Crystal record: Ca2Ir3Pb (R-3m)

Ca2Ir3Pb was modelled from Ca2Ir3Si (R-3m) by replacing Si by Pb.

VASP relaxed the cell in r2SCAN, with PBE PAW potentials (Ca_sv, Ir, Pb_d), a 450 eV cutoff, Gaussian smearing of 0.1 eV. That geometry also served for the hybrid HSE06 (VASP) and RPA@r2SCAN (VASP). A copy was also relaxed with PBEsol (Quantum ESPRESSO).

Computing times, on virtual CPUs of a shared Intel Xeon server
Method | k-points | One run
r2SCAN (VASP) | 8×8×8 | not given
r2SCAN (GPAW) | 8×8×8 | 2.5 min on 8 CPUs
PBEsol (Quantum ESPRESSO) | 8×8×8 | not given
rSCAN (VASP) | 8×8×8 | not given
rMS-RPBEl (VASP) | 8×8×8 | not given
HSE06 (VASP) | 6×6×6 | not given
HSEsol (VASP) | 6×6×6 | not given
RPA@r2SCAN (VASP) | n/a | not given
One run is the wall time to compute the 6-atom cell from scratch, at fixed geometry with those k-points, plus any analysis of its bands, orbitals and charges, which differs between methods. HSE06 (VASP) takes its exact exchange from every second k-point along each axis. HSEsol (VASP) takes its exact exchange from every second k-point along each axis. The RPA's time for a cell covers about twenty starts of its program, on the primitive cell and several k-meshes, which count as one run.

The RPA's numerical error is about 5 meV per atom in a crystal with a clear gap and 15 in one without, or at times three times that, so it doesn't resolve smaller differences. HSE06 tends to make a metal's bands too wide and its moments too large, so a GGA is often nearer to measurement. The density of states is a broadened average over interpolated bands, and can be 20% or more from the value at the Fermi level itself.

Property | Method and value
Formation energy (eV/atom) | r2SCAN gives −0.336, PBEsol gives −0.232, RPA@r2SCAN gives −0.248
Volume per atom (Å³) | r2SCAN gives 19.81, PBEsol gives 19.30
Density of states at E_F (states/eV per atom) | r2SCAN gives 0.83, HSE06 gives 0.49, PBEsol gives 0.92

It has no band gap in r2SCAN, and the states at the Fermi level are mainly Ir d. It has none in HSE06 or HSEsol either.

At 0 K, the machine-learned potential MACE-MPA-0 finds no imaginary vibration in a supercell of 48 atoms.

data_Ca2Ir3Pb
_symmetry_space_group_name_H-M 'R-3m'
_symmetry_Int_Tables_number 166
_cell_length_a 5.56
_cell_length_b 5.56
_cell_length_c 13.32
_cell_angle_alpha 90
_cell_angle_beta 90
_cell_angle_gamma 120
loop_
_atom_site_label
_atom_site_fract_x
_atom_site_fract_y
_atom_site_fract_z
Pb1 0 0 0
Ca1 0 0 0.3798
Ir1 0 0.5 0.5